Relaxed structures: Si3C2Ge

Films of Si3C2Ge with (100) faces were cut to different thicknesses. Each has the bulk's composition, and bare surfaces. Indices refer to the conventional cell of the ordered crystal (I-4m2). The in-plane lattice was held at the bulk's, and all atoms relaxed.

The (100) surface of Si3C2Ge (I-4m2), 8.2 Å film, relaxed in PBEsol (GPAW):
30
Lattice="3.2656 0 0 0 14.847 0 0 0 19.5312" pbc="T T F"
Ge 1.633 14.735 5.693
Si 0 5.606 6.56
C 1.633 10.282 6.57
C 1.633 4.811 6.664
Si 0 11.02 6.847
Si 0 0.989 7.145
Si 1.633 13.447 7.855
Ge 0 7.474 8.005
C 0 2.612 8.14
Si 1.633 3.658 8.093
Si 1.633 9.298 8.129
C 0 12.408 8.121
Si 0 1.676 9.766
C 1.633 4.674 9.766
Si 0 5.732 9.766
C 1.633 10.283 9.766
Si 0 11.387 9.766
Ge 1.633 14.832 9.766
C 0 2.612 11.391
Si 1.633 3.658 11.439
Si 1.633 9.298 11.402
C 0 12.408 11.41
Ge 0 7.474 11.526
Si 1.633 13.447 11.677
Si 0 0.989 12.386
Si 0 11.02 12.684
C 1.633 4.811 12.867
Si 0 5.606 12.971
C 1.633 10.282 12.961
Ge 1.633 14.735 13.838

The (100) surface of Si3C2Ge (I-4m2), 9.8 Å film, relaxed in PBEsol (GPAW) (doubtful: the k-mesh, or the interpolation on it, may be too coarse):
36
Lattice="3.2656 0 0 0 14.847 0 0 0 21.1639" pbc="T T F"
Ge 1.633 14.842 5.774
C 1.633 10.433 6.419
Si 0 5.41 6.618
C 1.633 4.607 6.742
Si 0 11.138 6.779
Si 0 0.916 7.351
Ge 0 7.493 7.734
Si 1.633 9.346 7.904
Si 1.633 13.515 7.903
C 0 12.45 8.144
Si 1.633 3.529 8.24
C 0 2.511 8.393
Si 0 5.766 9.554
C 1.633 10.242 9.597
Si 0 11.32 9.677
C 1.633 4.742 9.76
Ge 1.633 14.828 9.901
Si 0 1.671 10.089
Si 1.633 9.094 11.075
Ge 0 7.404 11.263
C 0 12.166 11.404
Si 1.633 3.896 11.487
C 0 2.818 11.567
Si 1.633 13.189 11.61
C 1.633 9.935 12.771
Si 0 10.953 12.924
C 1.633 5.026 13.02
Si 0 1.923 13.26
Si 0 6.091 13.261
Ge 1.633 0.07 13.43
Si 1.633 8.339 13.813
Si 1.633 3.715 14.385
C 0 12.031 14.422
Si 1.633 12.833 14.546
C 0 3.009 14.745
Ge 0 7.418 15.39
